Relaxed structures: SmCd

In SmCd, every Sm atom was replaced by Y or Lu. Each began in the structure of SmCd, and the atoms and the lattice relaxed within its symmetry.

SmCd (Pm-3m), spin-polarized, relaxed in r2SCAN (VASP):
{"group": "Pm-3m", "cell": {"a": 3.878}, "sites": [["Cd", "1a", 0, 0, 0], ["Sm", "1b", 0.5, 0.5, 0.5]]}

LuCd (Pm-3m), held on the lattice of SmCd, relaxed in PBEsol (VASP):
{"group": "Pm-3m", "cell": {"a": 3.813}, "sites": [["Cd", "1a", 0, 0, 0], ["Lu", "1b", 0.5, 0.5, 0.5]]}

LuCd (Pm-3m), held on the lattice of SmCd, relaxed in r2SCAN (VASP):
{"group": "Pm-3m", "cell": {"a": 3.879}, "sites": [["Cd", "1a", 0, 0, 0], ["Lu", "1b", 0.5, 0.5, 0.5]]}
